Relaxed structures: Li2MnCoP2

In Li2MnCoP2, one Co atom in 8 was replaced by Cu or Zn. All runs used one cell of 48 atoms, in which the atoms and the lattice relaxed.

Zn substituting for Co in Li2MnCoP2 (P-4m2), 1 in 8, relaxed in PBE:
{"group": "I-42m", "cell": {"a": 10.487, "c": 11.834}, "sites": [["Co", "2b", 0, 0, 0.5], ["Co", "4c", 0, 0.5, 0], ["Co", "8i", 0.2493, 0.2493, 0.4999], ["Li", "8i", 0.1245, 0.1245, 0.3285], ["Li", "8i", 0.1325, 0.1325, 0.8226], ["Li", "16j", 0.1212, 0.3748, 0.6733], ["Mn", "8f", 0, 0.2476, 0], ["Mn", "8g", 0, 0.2496, 0.5], ["P", "8i", 0.1243, 0.1243, 0.6043], ["P", "8i", 0.1343, 0.1343, 0.1121], ["P", "16j", 0.1245, 0.3745, 0.3961], ["Zn", "2a", 0, 0, 0]]}
